Crystal record: Ir2MnZn5 (I4/mmm)

Ir2MnZn5 was derived from Ir2CuZn5 (I4/mmm) by replacing Cu by Mn.

The geometry is from PBEsol (GPAW, 550 eV cutoff) under symmetry constraints. Single-point runs followed with r2SCAN (GPAW).

Computing times, on virtual CPUs of a shared Intel Xeon server
Method | k-points | One run
PBEsol (GPAW) | 9×9×9 | 4.6 min on 8 CPUs
r2SCAN (GPAW) | 9×9×9 | 11 min on 8 CPUs
PBEsol+DMFT (w2dynamics) | 10×10×10 | not given
One run is the wall time to compute the 8-atom cell from scratch, at fixed geometry with those k-points, plus any analysis of its bands, orbitals and charges, which differs between methods. DMFT's k-points and times are for primitive cells, which can have fewer atoms, and one run covers its bands and all the iterations of its loop.

The formation energy's elemental references include antiferromagnetic fcc Mn. The density of states is a broadened average over interpolated bands, and can be 20% or more from the value at the Fermi level itself. The spins were started parallel, and another order may lie lower.

data_Ir2MnZn5
_symmetry_space_group_name_H-M 'I4/mmm'
_symmetry_Int_Tables_number 139
_cell_length_a 5.313
_cell_length_b 5.313
_cell_length_c 7.593
_cell_angle_alpha 90
_cell_angle_beta 90
_cell_angle_gamma 90
loop_
_atom_site_label
_atom_site_fract_x
_atom_site_fract_y
_atom_site_fract_z
Mn1 0 0 0
Zn1 0 0 0.5
Zn2 0.25 0.25 0.25
Ir1 0 0.5 0

Property | Method and value
Formation energy (eV/atom) | PBEsol gives −0.136
Spin moment per atom (μB) | PBEsol gives 0.45, r2SCAN gives 0.49
Volume per atom (Å³) | PBEsol gives 13.40
Density of states at E_F (states/eV per atom) | PBEsol gives 0.48, r2SCAN gives 0.36

It has no band gap in PBEsol, and the states at the Fermi level are mainly Mn d and Ir d. The machine-learned potential SevenNet-l3i5 has no result, as it relaxes the parent to another structure. Dynamical mean-field theory (PBEsol+DMFT in w2dynamics; U = 6 eV and J = 0.76 eV on Mn d) describes the paramagnet at 600 K. Such results depend on U and J. The paramagnet is a bad metal, in which d electrons of Mn scatter too strongly to form quasiparticles, so it has no mass enhancement. It has unscreened d moments of up to 3.3 μB.